Relaxed structures: InCuGa2O4

One point defect at a time was put into InCuGa2O4: In-on-Cu antisite; O interstitial. The perfect cell has 32 atoms. Its lattice was held, and the atoms relaxed.

A neutral In-on-Cu antisite in InCuGa2O4 (P-6m2), 32-atom cell, relaxed in PBEsol (Quantum ESPRESSO):
32
Lattice="5.9646 0 0 -2.9823 5.1655 0 0 0 12.2346" pbc="T T T"
O -0.05 1.733 2.191
O 2.996 1.727 2.208
O -1.502 4.251 2.188
O 1.469 4.289 2.211
Ga 1.471 2.572 3.175
Ga 4.461 2.574 3.248
Ga -0.016 5.148 3.178
Ga 2.955 5.147 3.175
O 1.448 0.829 4.041
O 4.473 0.842 4.245
O 2.971 3.454 4.243
O -0.001 3.439 4.252
Cu 4.529 0.813 6.11
In 1.863 1.137 6.11
Cu 0.036 3.462 6.11
Cu 2.983 3.539 6.11
O 4.473 0.842 7.975
O -0.001 3.439 7.968
O 2.971 3.454 7.977
O 1.448 0.829 8.178
Ga 1.471 2.572 9.045
Ga 4.461 2.574 8.971
Ga -0.016 5.148 9.042
Ga 2.955 5.147 9.045
O -0.05 1.733 10.029
O 2.996 1.727 10.012
O -1.502 4.251 10.031
O 1.469 4.289 10.008
In -0.019 1.714 12.227
In 2.973 1.714 12.227
In -1.506 4.289 12.227
In 1.475 4.293 12.227

A neutral O interstitial in InCuGa2O4 (P-6m2), 32-atom cell, relaxed in PBEsol (Quantum ESPRESSO):
{"group": "P3m1", "cell": {"a": 5.965, "c": 12.235}, "sites": [["Cu", "1a", 0, 0, 0.5028], ["Cu", "3d", 0.0041, 0.502, 0.5028], ["Ga", "1c", "2/3", "1/3", 0.2725], ["Ga", "1c", "2/3", "1/3", 0.7331], ["Ga", "3d", 0.1663, 0.3326, 0.7367], ["Ga", "3d", 0.1663, 0.3326, 0.2689], ["In", "1b", "1/3", "2/3", 0.0028], ["In", "3d", 0.3727, 0.1864, 0.0028], ["O", "1a", 0, 0, 0.0027], ["O", "1a", 0, 0, 0.3521], ["O", "1a", 0, 0, 0.6535], ["O", "1b", "1/3", "2/3", 0.1868], ["O", "1b", "1/3", "2/3", 0.8188], ["O", "3d", 0.0018, 0.5009, 0.3528], ["O", "3d", 0.0018, 0.5009, 0.6527], ["O", "3d", 0.3372, 0.1686, 0.187], ["O", "3d", 0.3373, 0.1686, 0.8186]]}
